Relaxed structures: Co3Fe2Ni

In Co3Fe2Ni, a fraction x of the Ni atoms was replaced by Pt. Every composition used one cell of 12 atoms with 2 of these sites, and the atoms and the lattice relaxed.

Co3Fe2Pt (Pmm2), spin-polarized, relaxed in PBEsol:
{"group": "Pmm2", "cell": {"a": 2.587, "b": 3.483, "c": 7.728}, "sites": [["Co", "1b", 0, 0.5, 0.5116], ["Co", "1c", 0.5, 0, 0.6663], ["Co", "1c", 0.5, 0, 0.9784], ["Fe", "1b", 0, 0.5, 0.8267], ["Fe", "1c", 0.5, 0, 0.3512], ["Pt", "1b", 0, 0.5, 0.1658]]}
